Relaxed structures: TlI

Sheets with different numbers of (010) layers were taken from layered TlI, stacked as in the bulk. Each sheet stands free in vacuum, and its atoms and in-plane lattice relaxed.

TlI (Cmcm), relaxed in LDA (SIESTA):
{"group": "Cmcm", "cell": {"a": 4.494, "b": 12.488, "c": 5.047}, "sites": [["I", "4c", 0, 0.1366, 0.25], ["Tl", "4c", 0, 0.3978, 0.25]]}

A sheet of TlI (Cmcm), 1 layer, relaxed in r2SCAN+rVV10 (VASP):
4
Lattice="4.9089 0 0 0 4.9089 0 0 0 16.692" pbc="T T F"
Tl 3.682 2.454 6.582
I 1.227 0 6.832
I 3.682 2.454 9.86
Tl 1.227 0 10.11

A sheet of TlI (Cmcm), 1 layer, relaxed in LDA (SIESTA):
4
Lattice="4.754 0 0 0 4.754 0 0 0 16.692" pbc="T T F"
Tl 3.566 2.377 6.601
I 1.189 0 6.877
I 3.566 2.377 9.815
Tl 1.189 0 10.091

A sheet of TlI (Cmcm), 2 layers, relaxed in r2SCAN+rVV10 (VASP):
8
Lattice="5.0339 0 0 0 4.7543 0 0 0 23.16" pbc="T T F"
Tl 3.775 2.377 6.541
I 1.258 0 6.889
I 3.775 2.377 9.815
Tl 1.258 0 10.201
Tl 3.775 0 12.959
I 1.258 2.377 13.346
I 3.775 0 16.271
Tl 1.258 2.377 16.619

A sheet of TlI (Cmcm), 2 layers, relaxed in LDA (SIESTA):
8
Lattice="4.8712 0 0 0 4.6302 0 0 0 23.16" pbc="T T F"
Tl 3.653 2.315 6.667
I 1.218 0 7.039
I 3.653 2.315 9.878
Tl 1.218 0 10.283
Tl 3.653 0 12.877
I 1.218 2.315 13.282
I 3.653 0 16.121
Tl 1.218 2.315 16.493

A sheet of TlI (Cmcm), 3 layers, relaxed in r2SCAN+rVV10 (VASP):
12
Lattice="5.0809 0 0 0 4.7051 0 0 0 29.628" pbc="T T F"
Tl 3.811 2.353 6.546
I 1.27 0 6.896
I 3.811 2.353 9.822
Tl 1.27 0 10.212
Tl 3.811 0 12.944
I 1.27 2.353 13.368
I 3.811 0 16.26
Tl 1.27 2.353 16.684
Tl 3.811 2.353 19.416
I 1.27 0 19.806
I 3.811 2.353 22.732
Tl 1.27 0 23.082

A sheet of TlI (Cmcm), 3 layers, relaxed in LDA (SIESTA):
12
Lattice="4.924 0 0 0 4.5873 0 0 0 29.628" pbc="T T F"
Tl 3.693 2.294 6.777
I 1.231 0 7.146
I 3.693 2.294 9.989
Tl 1.231 0 10.394
Tl 3.693 0 12.968
I 1.231 2.294 13.408
I 3.693 0 16.22
Tl 1.231 2.294 16.66
Tl 3.693 2.294 19.234
I 1.231 0 19.639
I 3.693 2.294 22.483
Tl 1.231 0 22.851
